Relaxed structures: NbSi2

In NbSi2, one Nb atom in 9 was replaced by V or Hf. All runs used one cell of 27 atoms, in which the atoms and the lattice relaxed.

V substituting for Nb in NbSi2 (P3112), 1 in 9, relaxed in PBEsol (Quantum ESPRESSO):
27
Lattice="2.3672 4.1001 -6.5448 2.3807 -4.1079 -6.5448 -4.7479 0.0077 -6.5448" pbc="T T T"
Nb -1.182 -2.047 -15.271
Si 1.141 -0.622 -15.27
Si -1.108 0.681 -15.275
Si -2.366 -2.794 -13.088
Si -0.001 -1.301 -13.086
Nb -2.37 0 -13.097
Nb 2.374 -0.007 -13.085
Si 0.02 1.333 -13.128
Si -2.374 2.797 -13.087
Si -1.225 -3.411 -10.863
Nb 1.193 -2.053 -10.913
Si -1.145 -0.684 -10.87
Si 3.617 -0.658 -10.906
Si 1.127 0.651 -10.911
Nb -1.185 2.053 -10.901
Si 1.223 -3.439 -8.726
V -1.185 -2.05 -8.726
Si -3.589 -0.662 -8.726
Si 1.11 -0.677 -8.728
Si -1.144 0.619 -8.722
Nb 1.182 2.047 -8.727
Si -0.026 -1.334 -6.589
Nb -2.378 0.01 -6.534
Si -0.003 1.304 -6.547
Nb 1.183 -2.053 -4.374
Si -1.131 -0.654 -4.365
Si 1.139 0.649 -4.366

Hf substituting for Nb in NbSi2 (P3112), 1 in 9, relaxed in PBEsol (Quantum ESPRESSO):
27
Lattice="2.3915 4.1423 -6.5957 2.3865 -4.141 -6.5967 -4.7795 -0.0037 -6.5967" pbc="T T T"
Nb -1.196 -2.07 -15.394
Si 1.133 -0.686 -15.389
Si -1.16 0.639 -15.393
Si 0.002 -1.335 -13.191
Nb 2.388 0.01 -13.205
Si -0.01 1.321 -13.165
Si -1.237 -3.495 -11.026
Nb 1.183 -2.076 -10.981
Si -1.151 -0.655 -11.021
Si 3.62 -0.661 -11.001
Si 1.156 0.663 -10.996
Nb -1.202 2.068 -10.999
Si 1.267 -3.495 -8.796
Hf -1.193 -2.075 -8.796
Si -3.659 -0.651 -8.796
Si 1.159 -0.641 -8.798
Si -1.135 0.682 -8.794
Nb 1.193 2.068 -8.792
Si 2.388 -2.815 -6.598
Si 0.015 -1.326 -6.565
Nb -2.387 -0.019 -6.606
Nb 2.386 0.008 -6.591
Si -0.006 1.334 -6.589
Si 2.386 2.819 -6.596
Nb 1.209 -2.065 -4.388
Si -1.148 -0.665 -4.397
Si 1.143 0.665 -4.397

Hf substituting for Nb in NbSi2 (P3112), 1 in 9, relaxed in r2SCAN (GPAW):
27
Lattice="2.4083 4.1713 -6.613 2.4015 -4.1686 -6.6137 -4.8108 -0.0045 -6.6137" pbc="T T T"
Nb -1.204 -2.084 -15.435
Si 1.132 -0.688 -15.429
Si -1.16 0.638 -15.433
Si 0.002 -1.337 -13.225
Nb 2.404 0.012 -13.24
Si -0.011 1.323 -13.2
Si -1.253 -3.525 -11.054
Nb 1.19 -2.09 -11.009
Si -1.152 -0.654 -11.049
Si 3.65 -0.66 -11.03
Si 1.158 0.664 -11.025
Nb -1.21 2.082 -11.029
Si 1.282 -3.523 -8.818
Hf -1.201 -2.089 -8.818
Si -3.69 -0.652 -8.818
Si 1.16 -0.639 -8.821
Si -1.134 0.684 -8.816
Nb 1.201 2.083 -8.815
Si 2.403 -2.841 -6.615
Si 0.017 -1.326 -6.582
Nb -2.402 -0.02 -6.623
Nb 2.402 0.009 -6.607
Si -0.006 1.336 -6.606
Si 2.402 2.847 -6.614
Nb 1.218 -2.078 -4.4
Si -1.149 -0.666 -4.408
Si 1.143 0.667 -4.408
